Relaxed structures: Ga5Al3N7P

In Ga5Al3N7P, one Al atom in 6 (site 2 of 3) was replaced by Mn, In or Sn. All runs used one cell of 32 atoms, in which the atoms and the lattice relaxed.

Ga5Al3N7P (Cm), relaxed in r2SCAN:
{"group": "Cm", "cell": {"a": 11.973, "b": 3.233, "c": 11.204, "beta": 117.94}, "sites": [["Al", "2a", 0.0059, 0.5, 0.5852], ["Al", "2a", 0.0252, 0, 0.3535], ["Al", "2a", 0.2481, 0, 0.7843], ["Ga", "2a", 0.2363, 0, 0.3059], ["Ga", "2a", 0.239, 0.5, 0.0138], ["Ga", "2a", 0.2602, 0.5, 0.5532], ["Ga", "2a", 0.4952, 0, 0.0819], ["Ga", "2a", 0.4952, 0.5, 0.8277], ["N", "2a", 0.0526, 0, 0.1994], ["N", "2a", 0.0539, 0.5, 0.9394], ["N", "2a", 0.0631, 0, 0.6923], ["N", "2a", 0.0741, 0.5, 0.4573], ["N", "2a", 0.3065, 0, 0.9706], ["N", "2a", 0.3084, 0.5, 0.7425], ["N", "2a", 0.3219, 0, 0.5048], ["P", "2a", 0.3144, 0.5, 0.238]]}

Ga5Al3N7P (Cm), relaxed in PBEsol:
{"group": "Cm", "cell": {"a": 11.976, "b": 3.232, "c": 11.209, "beta": 117.91}, "sites": [["Al", "2a", 0.0057, 0.5, 0.5851], ["Al", "2a", 0.0256, 0, 0.3538], ["Al", "2a", 0.248, 0, 0.7842], ["Ga", "2a", 0.2359, 0, 0.3059], ["Ga", "2a", 0.2387, 0.5, 0.0133], ["Ga", "2a", 0.2604, 0.5, 0.5533], ["Ga", "2a", 0.4952, 0.5, 0.8278], ["Ga", "2a", 0.4952, 0, 0.082], ["N", "2a", 0.0523, 0, 0.199], ["N", "2a", 0.0539, 0.5, 0.9396], ["N", "2a", 0.0629, 0, 0.6926], ["N", "2a", 0.0745, 0.5, 0.4578], ["N", "2a", 0.3067, 0, 0.9709], ["N", "2a", 0.3086, 0.5, 0.7425], ["N", "2a", 0.3217, 0, 0.5045], ["P", "2a", 0.3147, 0.5, 0.2377]]}

Ga5Al3N7P (Cm), relaxed in r2SCAN+rVV10:
{"group": "Cm", "cell": {"a": 11.951, "b": 3.227, "c": 11.182, "beta": 117.93}, "sites": [["Al", "2a", 0.0059, 0.5, 0.5852], ["Al", "2a", 0.0252, 0, 0.3535], ["Al", "2a", 0.2481, 0, 0.7843], ["Ga", "2a", 0.2361, 0, 0.3059], ["Ga", "2a", 0.2389, 0.5, 0.0137], ["Ga", "2a", 0.2604, 0.5, 0.5532], ["Ga", "2a", 0.4951, 0, 0.0819], ["Ga", "2a", 0.4952, 0.5, 0.8277], ["N", "2a", 0.0524, 0, 0.1993], ["N", "2a", 0.0539, 0.5, 0.9394], ["N", "2a", 0.0631, 0, 0.6924], ["N", "2a", 0.0742, 0.5, 0.4574], ["N", "2a", 0.3065, 0, 0.9707], ["N", "2a", 0.3085, 0.5, 0.7426], ["N", "2a", 0.322, 0, 0.5049], ["P", "2a", 0.3144, 0.5, 0.2379]]}

Ga5Al3N7P (Cm), relaxed in HSE06:
{"group": "Cm", "cell": {"a": 11.963, "b": 3.232, "c": 11.207, "beta": 117.96}, "sites": [["Al", "2a", 0.2519, 0.5, 0.2158], ["Al", "2a", 0.4747, 0.5, 0.6463], ["Al", "2a", 0.4941, 0, 0.4149], ["Ga", "2a", 0.0047, 0.5, 0.9178], ["Ga", "2a", 0.0048, 0, 0.1721], ["Ga", "2a", 0.2396, 0, 0.4466], ["Ga", "2a", 0.2612, 0, 0.9869], ["Ga", "2a", 0.2637, 0.5, 0.6937], ["N", "2a", 0.1783, 0.5, 0.4952], ["N", "2a", 0.1917, 0, 0.2576], ["N", "2a", 0.1936, 0.5, 0.0296], ["N", "2a", 0.4258, 0, 0.5425], ["N", "2a", 0.4371, 0.5, 0.3077], ["N", "2a", 0.4462, 0, 0.0606], ["N", "2a", 0.4473, 0.5, 0.8003], ["P", "2a", 0.1854, 0, 0.7623]]}

Mn substituting for Al (site 2 of 3) in Ga5Al3N7P (Cm), 1 in 6, spin-polarized, relaxed in r2SCAN:
32
Lattice="6.0535 1.592 0.0003 -0.0039 6.3823 0.0011 0.7153 -1.5944 9.9991" pbc="T T T"
Ga 2.821 1.595 0.107
Ga 2.807 4.783 0.097
Ga 5.574 3.188 0.788
Ga 5.559 6.375 0.817
N 5.625 1.608 1.978
N 5.64 4.762 2.004
P 2.555 4.79 2.348
P 2.582 1.598 2.361
Ga 1.167 0.009 3.062
Ga 1.186 3.188 3.101
Al 4.518 1.592 3.549
Al 4.48 4.776 3.526
N 4.608 6.36 4.475
N 4.47 3.199 4.585
N 1.069 0.02 4.963
N 1.215 3.186 5.042
Ga 6.207 3.2 5.544
Ga 6.226 6.376 5.53
Mn 2.988 0 5.827
Al 2.992 3.19 5.882
N 3.127 1.677 7.027
N 3.122 4.7 7.033
N 5.851 3.193 7.428
N 5.828 6.378 7.418
Al 4.87 1.602 7.847
Al 4.862 4.776 7.855
Ga 1.587 1.606 8.274
Ga 1.574 4.775 8.274
N 1.7 0 9.404
N 1.672 3.19 9.438
N 4.6 1.597 9.707
N 4.595 4.784 9.717

Mn substituting for Al (site 2 of 3) in Ga5Al3N7P (Cm), 1 in 6, spin-polarized, relaxed in PBEsol:
32
Lattice="6.0383 1.5919 0.0025 -0.0074 6.3953 -0.0002 0.7187 -1.6 9.9733" pbc="T T T"
Ga 2.81 1.595 0.114
Ga 2.798 4.791 0.103
Ga 5.552 3.191 0.795
Ga 5.539 6.386 0.818
N 5.608 1.605 1.977
N 5.618 4.774 1.993
P 2.548 4.803 2.348
P 2.57 1.598 2.36
Ga 1.176 0.006 3.057
Ga 1.19 3.195 3.077
Al 4.497 1.592 3.544
Al 4.469 4.785 3.525
N 4.582 6.375 4.501
N 4.474 3.2 4.577
N 1.113 0.016 4.982
N 1.209 3.191 5.025
Ga 6.205 3.202 5.531
Ga 6.227 6.383 5.523
Mn 2.985 0 5.808
Al 2.985 3.193 5.85
N 3.109 1.651 6.979
N 3.108 4.73 6.984
N 5.831 3.193 7.41
N 5.818 6.386 7.404
Al 4.857 1.595 7.822
Al 4.85 4.785 7.829
Ga 1.579 1.602 8.253
Ga 1.571 4.786 8.253
N 1.695 -0.003 9.38
N 1.672 3.194 9.405
N 4.586 1.595 9.682
N 4.581 4.791 9.691

Mn substituting for Al (site 2 of 3) in Ga5Al3N7P (Cm), 1 in 6, spin-polarized, relaxed in r2SCAN+rVV10:
32
Lattice="6.0431 1.5876 0.001 -0.0039 6.3646 0.0012 0.7151 -1.5897 9.9845" pbc="T T T"
Ga 2.815 1.59 0.104
Ga 2.802 4.77 0.092
Ga 5.564 3.18 0.786
Ga 5.549 6.357 0.816
N 5.614 1.604 1.975
N 5.628 4.748 2.001
P 2.553 4.776 2.34
P 2.58 1.595 2.355
Ga 1.162 0.009 3.057
Ga 1.179 3.179 3.099
Al 4.511 1.588 3.547
Al 4.472 4.762 3.523
N 4.602 6.342 4.471
N 4.463 3.191 4.582
N 1.07 0.02 4.953
N 1.216 3.177 5.035
Ga 6.199 3.191 5.538
Ga 6.217 6.359 5.524
Mn 2.982 0 5.818
Al 2.988 3.181 5.877
N 3.122 1.673 7.021
N 3.117 4.688 7.026
N 5.843 3.184 7.418
N 5.821 6.361 7.408
Al 4.861 1.597 7.834
Al 4.854 4.764 7.843
Ga 1.585 1.602 8.261
Ga 1.573 4.763 8.262
N 1.697 0 9.392
N 1.669 3.181 9.427
N 4.594 1.593 9.693
N 4.589 4.771 9.704

In substituting for Al (site 2 of 3) in Ga5Al3N7P (Cm), 1 in 6, relaxed in r2SCAN:
32
Lattice="6.0482 1.6319 0.007 0.0011 6.5237 0.0017 0.7241 -1.6282 9.9475" pbc="T T T"
Ga 2.826 1.632 0.154
Ga 2.815 4.892 0.158
Ga 5.567 3.266 0.794
Ga 5.552 6.519 0.834
N 5.626 1.652 1.942
N 5.646 4.869 1.971
P 2.554 1.632 2.391
P 2.517 4.894 2.387
Ga 1.207 0.014 2.984
Ga 1.236 3.251 3.049
Al 4.522 1.651 3.489
Al 4.485 4.869 3.463
N 4.648 6.504 4.398
N 4.478 3.279 4.55
N 1.005 0.019 4.928
N 1.214 3.252 5.033
Ga 6.196 3.294 5.515
Ga 6.242 6.501 5.498
In 2.987 0.006 5.771
Al 2.996 3.264 5.847
N 3.151 1.762 7.002
N 3.133 4.769 7.005
N 5.857 3.271 7.413
N 5.811 6.522 7.391
Al 4.896 1.656 7.837
Al 4.884 4.875 7.848
Ga 1.597 1.657 8.267
Ga 1.574 4.872 8.268
N 1.716 0.001 9.337
N 1.688 3.265 9.39
N 4.592 1.639 9.679
N 4.59 4.891 9.692

In substituting for Al (site 2 of 3) in Ga5Al3N7P (Cm), 1 in 6, relaxed in PBEsol:
32
Lattice="6.0483 1.6303 0.0082 0.001 6.5173 0.0017 0.726 -1.6266 9.9532" pbc="T T T"
Ga 2.825 1.631 0.15
Ga 2.815 4.887 0.153
Ga 5.567 3.263 0.796
Ga 5.552 6.512 0.837
N 5.625 1.651 1.941
N 5.645 4.865 1.969
P 2.562 1.632 2.39
P 2.52 4.888 2.384
Ga 1.204 0.015 2.985
Ga 1.23 3.247 3.051
Al 4.527 1.651 3.498
Al 4.486 4.863 3.469
N 4.65 6.498 4.407
N 4.481 3.275 4.558
N 1.007 0.019 4.929
N 1.213 3.249 5.033
Ga 6.198 3.292 5.521
Ga 6.245 6.494 5.505
In 2.986 0.006 5.772
Al 2.995 3.261 5.847
N 3.148 1.756 7.008
N 3.13 4.768 7.011
N 5.861 3.267 7.418
N 5.818 6.516 7.397
Al 4.897 1.653 7.84
Al 4.886 4.872 7.852
Ga 1.598 1.655 8.272
Ga 1.575 4.868 8.273
N 1.716 0.001 9.346
N 1.689 3.262 9.398
N 4.595 1.637 9.687
N 4.593 4.887 9.701

In substituting for Al (site 2 of 3) in Ga5Al3N7P (Cm), 1 in 6, relaxed in r2SCAN+rVV10:
32
Lattice="6.0368 1.6288 0.0076 0.0011 6.5111 0.0017 0.7237 -1.625 9.9272" pbc="T T T"
Ga 2.82 1.629 0.153
Ga 2.809 4.883 0.157
Ga 5.556 3.26 0.792
Ga 5.541 6.506 0.833
N 5.614 1.649 1.937
N 5.635 4.859 1.965
P 2.551 1.63 2.386
P 2.512 4.884 2.382
Ga 1.203 0.015 2.977
Ga 1.231 3.245 3.043
Al 4.515 1.648 3.484
Al 4.477 4.859 3.457
N 4.642 6.491 4.389
N 4.471 3.272 4.542
N 1.003 0.019 4.919
N 1.213 3.246 5.023
Ga 6.186 3.289 5.505
Ga 6.233 6.488 5.488
In 2.982 0.006 5.758
Al 2.991 3.258 5.834
N 3.145 1.758 6.988
N 3.127 4.761 6.992
N 5.847 3.265 7.399
N 5.801 6.51 7.377
Al 4.888 1.652 7.82
Al 4.875 4.866 7.832
Ga 1.595 1.654 8.251
Ga 1.572 4.863 8.251
N 1.714 0.001 9.318
N 1.685 3.259 9.372
N 4.584 1.635 9.66
N 4.582 4.882 9.673

In substituting for Al (site 2 of 3) in Ga5Al3N7P (Cm), 1 in 6, relaxed in HSE06:
32
Lattice="6.0423 1.6311 0.0036 0.001 6.5206 0.0017 0.7178 -1.6275 9.9462" pbc="T T T"
Ga 2.824 1.631 0.145
Ga 2.814 4.89 0.149
Ga 5.561 3.265 0.794
Ga 5.547 6.516 0.833
N 5.619 1.651 1.941
N 5.64 4.868 1.969
P 2.554 1.632 2.387
P 2.517 4.892 2.383
Ga 1.203 0.014 2.988
Ga 1.232 3.25 3.052
Al 4.517 1.65 3.489
Al 4.48 4.867 3.462
N 4.637 6.502 4.4
N 4.472 3.277 4.548
N 1.006 0.018 4.93
N 1.207 3.251 5.031
Ga 6.188 3.291 5.512
Ga 6.235 6.499 5.495
In 2.983 0.006 5.769
Al 2.99 3.262 5.845
N 3.14 1.756 6.996
N 3.122 4.771 7
N 5.847 3.269 7.407
N 5.802 6.519 7.385
Al 4.886 1.655 7.832
Al 4.874 4.872 7.843
Ga 1.59 1.657 8.267
Ga 1.567 4.87 8.267
N 1.707 0.001 9.335
N 1.68 3.264 9.388
N 4.582 1.637 9.673
N 4.58 4.889 9.686

Sn substituting for Al (site 2 of 3) in Ga5Al3N7P (Cm), 1 in 6, relaxed in r2SCAN:
32
Lattice="6.081 1.6325 0.0104 0.0005 6.5279 0.0015 0.7339 -1.6297 9.9692" pbc="T T T"
Ga 2.842 1.635 0.166
Ga 2.829 4.893 0.151
Ga 5.595 3.27 0.796
Ga 5.578 6.521 0.839
N 5.653 1.655 1.941
N 5.68 4.87 1.978
P 2.571 1.631 2.411
P 2.528 4.897 2.386
Ga 1.203 0.01 2.974
Ga 1.24 3.255 3.058
Al 4.561 1.66 3.498
Al 4.506 4.866 3.459
N 4.697 6.503 4.409
N 4.498 3.29 4.562
N 0.976 0.021 4.927
N 1.229 3.25 5.053
Ga 6.218 3.307 5.529
Ga 6.284 6.492 5.516
Sn 2.993 0.005 5.767
Al 3.016 3.267 5.848
N 3.186 1.754 7.017
N 3.165 4.781 7.026
N 5.898 3.273 7.433
N 5.85 6.524 7.412
Al 4.942 1.657 7.866
Al 4.929 4.875 7.884
Ga 1.607 1.656 8.294
Ga 1.582 4.876 8.3
N 1.735 0.002 9.361
N 1.699 3.265 9.411
N 4.625 1.637 9.702
N 4.62 4.895 9.721

Sn substituting for Al (site 2 of 3) in Ga5Al3N7P (Cm), 1 in 6, relaxed in PBEsol:
32
Lattice="6.0782 1.6321 0.0112 0.0004 6.5268 0.0012 0.7351 -1.6298 9.9698" pbc="T T T"
Ga 2.827 4.892 0.147
Ga 2.84 1.634 0.165
Ga 5.592 3.269 0.796
Ga 5.575 6.52 0.841
N 5.65 1.655 1.937
N 5.677 4.869 1.973
P 2.576 1.633 2.412
P 2.529 4.894 2.383
Ga 1.202 0.01 2.972
Ga 1.234 3.254 3.058
Al 4.564 1.662 3.504
Al 4.505 4.864 3.462
N 4.695 6.502 4.415
N 4.5 3.289 4.567
N 0.981 0.02 4.927
N 1.227 3.249 5.05
Ga 6.218 3.307 5.532
Ga 6.284 6.49 5.521
Sn 2.992 0.004 5.766
Al 3.014 3.266 5.844
N 3.182 1.752 7.018
N 3.159 4.781 7.027
N 5.899 3.272 7.435
N 5.851 6.522 7.414
Al 4.941 1.656 7.865
Al 4.927 4.875 7.884
Ga 1.607 1.655 8.295
Ga 1.581 4.876 8.301
N 1.734 0.002 9.364
N 1.698 3.265 9.413
N 4.624 1.636 9.706
N 4.619 4.895 9.726

Sn substituting for Al (site 2 of 3) in Ga5Al3N7P (Cm), 1 in 6, relaxed in r2SCAN+rVV10:
32
Lattice="6.0692 1.6291 0.011 0.0004 6.5149 0.0015 0.7335 -1.6264 9.949" pbc="T T T"
Ga 2.823 4.883 0.149
Ga 2.836 1.631 0.165
Ga 5.584 3.263 0.793
Ga 5.566 6.508 0.838
N 5.641 1.652 1.936
N 5.669 4.86 1.973
P 2.567 1.628 2.406
P 2.523 4.887 2.38
Ga 1.199 0.01 2.967
Ga 1.236 3.249 3.053
Al 4.553 1.657 3.493
Al 4.497 4.856 3.453
N 4.689 6.489 4.402
N 4.491 3.283 4.555
N 0.976 0.02 4.918
N 1.228 3.244 5.044
Ga 6.208 3.301 5.519
Ga 6.274 6.479 5.507
Sn 2.988 0.005 5.755
Al 3.011 3.26 5.836
N 3.181 1.75 7.004
N 3.159 4.772 7.012
N 5.888 3.267 7.42
N 5.84 6.511 7.398
Al 4.934 1.654 7.85
Al 4.92 4.866 7.868
Ga 1.604 1.653 8.277
Ga 1.579 4.867 8.283
N 1.732 0.002 9.343
N 1.696 3.259 9.393
N 4.617 1.633 9.683
N 4.611 4.886 9.702
